Relaxed structures: Ca2Nb2O7

In Ca2Nb2O7, every Nb atom was replaced by Sb or Ta. Each began in the structure of Ca2Nb2O7, and the atoms and the lattice relaxed within its symmetry.

Ca2Nb2O7 (P21), relaxed in r2SCAN:
{"group": "P2_1", "cell": {"a": 7.677, "b": 5.484, "c": 13.433, "beta": 98.31}, "sites": [["Ca", "2a", 0.1397, 0.8456, 0.5661], ["Ca", "2a", 0.2299, 0.2658, 0.9144], ["Ca", "2a", 0.2829, 0.7496, 0.1233], ["Ca", "2a", 0.3583, 0.2731, 0.3983], ["Nb", "2a", 0.0322, 0.2638, 0.1159], ["Nb", "2a", 0.0784, 0.7826, 0.323], ["Nb", "2a", 0.412, 0.2867, 0.6742], ["Nb", "2a", 0.4739, 0.7632, 0.8821], ["O", "2a", 0.0161, 0.9448, 0.1809], ["O", "2a", 0.05, 0.533, 0.0198], ["O", "2a", 0.073, 0.0515, 0.4049], ["O", "2a", 0.117, 0.4578, 0.2241], ["O", "2a", 0.1363, 0.5616, 0.4267], ["O", "2a", 0.1728, 0.1784, 0.6941], ["O", "2a", 0.2225, 0.8303, 0.8899], ["O", "2a", 0.2716, 0.1613, 0.0873], ["O", "2a", 0.3269, 0.8534, 0.3021], ["O", "2a", 0.3662, 0.5782, 0.6148], ["O", "2a", 0.413, 0.0829, 0.5619], ["O", "2a", 0.4275, 0.4412, 0.8215], ["O", "2a", 0.4607, 0.5313, 0.0212], ["O", "2a", 0.4962, 0.4543, 0.2273]]}

Ca2Nb2O7 (P21), relaxed in PBEsol:
{"group": "P2_1", "cell": {"a": 7.651, "b": 5.448, "c": 13.389, "beta": 98.32}, "sites": [["Ca", "2a", 0.1393, 0.8443, 0.5654], ["Ca", "2a", 0.2298, 0.2678, 0.9144], ["Ca", "2a", 0.2832, 0.7499, 0.1244], ["Ca", "2a", 0.359, 0.2682, 0.3995], ["Nb", "2a", 0.0319, 0.2643, 0.1152], ["Nb", "2a", 0.0788, 0.7801, 0.3231], ["Nb", "2a", 0.4121, 0.2841, 0.6744], ["Nb", "2a", 0.4739, 0.7637, 0.883], ["O", "2a", 0.0159, 0.9455, 0.1811], ["O", "2a", 0.0511, 0.5363, 0.0192], ["O", "2a", 0.0735, 0.0504, 0.4059], ["O", "2a", 0.1176, 0.4606, 0.2238], ["O", "2a", 0.1371, 0.5578, 0.4271], ["O", "2a", 0.1726, 0.1765, 0.694], ["O", "2a", 0.2224, 0.8337, 0.8898], ["O", "2a", 0.2715, 0.1615, 0.0867], ["O", "2a", 0.3271, 0.8543, 0.3024], ["O", "2a", 0.3658, 0.5781, 0.6146], ["O", "2a", 0.4135, 0.0794, 0.5615], ["O", "2a", 0.427, 0.4418, 0.8214], ["O", "2a", 0.4594, 0.5349, 0.0205], ["O", "2a", 0.496, 0.4571, 0.2269]]}

Ca2Nb2O7 (P21), relaxed in r2SCAN+D3(BJ)-ATM:
{"group": "P2_1", "cell": {"a": 7.664, "b": 5.469, "c": 13.382, "beta": 98.33}, "sites": [["Ca", "2a", 0.1398, 0.8466, 0.5662], ["Ca", "2a", 0.23, 0.2651, 0.9142], ["Ca", "2a", 0.283, 0.7492, 0.1235], ["Ca", "2a", 0.3577, 0.2741, 0.3969], ["Nb", "2a", 0.0323, 0.2635, 0.1161], ["Nb", "2a", 0.0782, 0.7825, 0.3232], ["Nb", "2a", 0.4119, 0.2869, 0.6737], ["Nb", "2a", 0.4739, 0.7628, 0.8818], ["O", "2a", 0.0161, 0.9432, 0.1805], ["O", "2a", 0.0501, 0.5339, 0.0202], ["O", "2a", 0.0726, 0.0528, 0.4047], ["O", "2a", 0.1184, 0.456, 0.2251], ["O", "2a", 0.1362, 0.5619, 0.4275], ["O", "2a", 0.1731, 0.1773, 0.6945], ["O", "2a", 0.2223, 0.8304, 0.8894], ["O", "2a", 0.2716, 0.1609, 0.0872], ["O", "2a", 0.3269, 0.8541, 0.3023], ["O", "2a", 0.366, 0.5799, 0.6151], ["O", "2a", 0.4127, 0.0835, 0.5609], ["O", "2a", 0.4276, 0.4401, 0.8216], ["O", "2a", 0.4608, 0.5321, 0.0214], ["O", "2a", 0.4955, 0.4536, 0.2281]]}

Ca2Sb2O7 (P21), relaxed in PBEsol:
{"group": "P2_1", "cell": {"a": 7.671, "b": 5.519, "c": 13.483, "beta": 98.22}, "sites": [["Ca", "2a", 0.1385, 0.8038, 0.5618], ["Ca", "2a", 0.2257, 0.2658, 0.9021], ["Ca", "2a", 0.2821, 0.7602, 0.1235], ["Ca", "2a", 0.36, 0.254, 0.4173], ["O", "2a", 0.0173, 0.9594, 0.1807], ["O", "2a", 0.0495, 0.5597, 0.016], ["O", "2a", 0.0753, 0.0335, 0.4047], ["O", "2a", 0.1163, 0.4897, 0.2135], ["O", "2a", 0.1262, 0.5355, 0.422], ["O", "2a", 0.179, 0.1683, 0.7162], ["O", "2a", 0.2248, 0.8489, 0.8991], ["O", "2a", 0.2698, 0.1786, 0.08], ["O", "2a", 0.324, 0.8575, 0.2954], ["O", "2a", 0.372, 0.5572, 0.609], ["O", "2a", 0.4092, 0.0511, 0.5706], ["O", "2a", 0.4298, 0.455, 0.8226], ["O", "2a", 0.4606, 0.5615, 0.0178], ["O", "2a", 0.4912, 0.4874, 0.2167], ["Sb", "2a", 0.0283, 0.2655, 0.1086], ["Sb", "2a", 0.0763, 0.7641, 0.316], ["Sb", "2a", 0.4161, 0.2679, 0.6826], ["Sb", "2a", 0.4741, 0.766, 0.8906]]}

Ca2Sb2O7 (P21), relaxed in r2SCAN+D3(BJ)-ATM:
{"group": "P2_1", "cell": {"a": 7.649, "b": 5.501, "c": 13.432, "beta": 98.22}, "sites": [["Ca", "2a", 0.1387, 0.8077, 0.5625], ["Ca", "2a", 0.2252, 0.2623, 0.9012], ["Ca", "2a", 0.2818, 0.7586, 0.1223], ["Ca", "2a", 0.3598, 0.2558, 0.4155], ["O", "2a", 0.018, 0.9606, 0.1812], ["O", "2a", 0.0463, 0.5563, 0.0154], ["O", "2a", 0.0746, 0.0355, 0.4027], ["O", "2a", 0.1125, 0.4893, 0.213], ["O", "2a", 0.1269, 0.5388, 0.4218], ["O", "2a", 0.1786, 0.1712, 0.7153], ["O", "2a", 0.2249, 0.8418, 0.8996], ["O", "2a", 0.2701, 0.1816, 0.0813], ["O", "2a", 0.3241, 0.8536, 0.2951], ["O", "2a", 0.3717, 0.5599, 0.6119], ["O", "2a", 0.4098, 0.0555, 0.5707], ["O", "2a", 0.4304, 0.4553, 0.8225], ["O", "2a", 0.4635, 0.5584, 0.0175], ["O", "2a", 0.4946, 0.4862, 0.2164], ["Sb", "2a", 0.0284, 0.264, 0.1085], ["Sb", "2a", 0.0766, 0.7649, 0.3156], ["Sb", "2a", 0.4164, 0.2687, 0.6831], ["Sb", "2a", 0.4741, 0.7645, 0.8906]]}

Ca2Ta2O7 (P21), relaxed in r2SCAN (doubtful: two programs disagree under PBEsol):
{"group": "P2_1", "cell": {"a": 7.678, "b": 5.482, "c": 13.491, "beta": 98.25}, "sites": [["Ca", "2a", 0.1392, 0.8297, 0.565], ["Ca", "2a", 0.2278, 0.2681, 0.9096], ["Ca", "2a", 0.2825, 0.7533, 0.1229], ["Ca", "2a", 0.3601, 0.2612, 0.407], ["O", "2a", 0.0172, 0.9569, 0.1824], ["O", "2a", 0.0486, 0.5438, 0.0171], ["O", "2a", 0.0752, 0.0407, 0.4056], ["O", "2a", 0.1108, 0.472, 0.2187], ["O", "2a", 0.1338, 0.5506, 0.425], ["O", "2a", 0.1737, 0.1806, 0.6981], ["O", "2a", 0.2234, 0.8358, 0.8932], ["O", "2a", 0.2712, 0.1716, 0.0854], ["O", "2a", 0.3264, 0.8468, 0.301], ["O", "2a", 0.3686, 0.5676, 0.6128], ["O", "2a", 0.4129, 0.0713, 0.5653], ["O", "2a", 0.428, 0.4511, 0.8205], ["O", "2a", 0.4608, 0.5431, 0.0185], ["O", "2a", 0.5, 0.4668, 0.2217], ["Ta", "2a", 0.0302, 0.2644, 0.1124], ["Ta", "2a", 0.079, 0.7728, 0.3215], ["Ta", "2a", 0.4139, 0.2778, 0.6771], ["Ta", "2a", 0.4739, 0.7642, 0.8864]]}

Ca2Ta2O7 (P21), relaxed in PBEsol (doubtful: two programs disagree under PBEsol):
{"group": "P2_1", "cell": {"a": 7.657, "b": 5.457, "c": 13.466, "beta": 98.25}, "sites": [["Ca", "2a", 0.1387, 0.8284, 0.5642], ["Ca", "2a", 0.2278, 0.2704, 0.9099], ["Ca", "2a", 0.2829, 0.7537, 0.1241], ["Ca", "2a", 0.3609, 0.2569, 0.4083], ["O", "2a", 0.0166, 0.9572, 0.1827], ["O", "2a", 0.0505, 0.5458, 0.0168], ["O", "2a", 0.0755, 0.0399, 0.407], ["O", "2a", 0.112, 0.4741, 0.2187], ["O", "2a", 0.135, 0.5471, 0.4252], ["O", "2a", 0.1734, 0.1786, 0.6977], ["O", "2a", 0.2233, 0.8398, 0.8928], ["O", "2a", 0.271, 0.1703, 0.0847], ["O", "2a", 0.3266, 0.8491, 0.3012], ["O", "2a", 0.3679, 0.5677, 0.6123], ["O", "2a", 0.4137, 0.0681, 0.565], ["O", "2a", 0.4272, 0.4514, 0.8203], ["O", "2a", 0.4588, 0.5455, 0.0182], ["O", "2a", 0.499, 0.469, 0.2216], ["Ta", "2a", 0.0301, 0.2651, 0.112], ["Ta", "2a", 0.0793, 0.7713, 0.3216], ["Ta", "2a", 0.414, 0.276, 0.677], ["Ta", "2a", 0.4739, 0.7649, 0.8869]]}
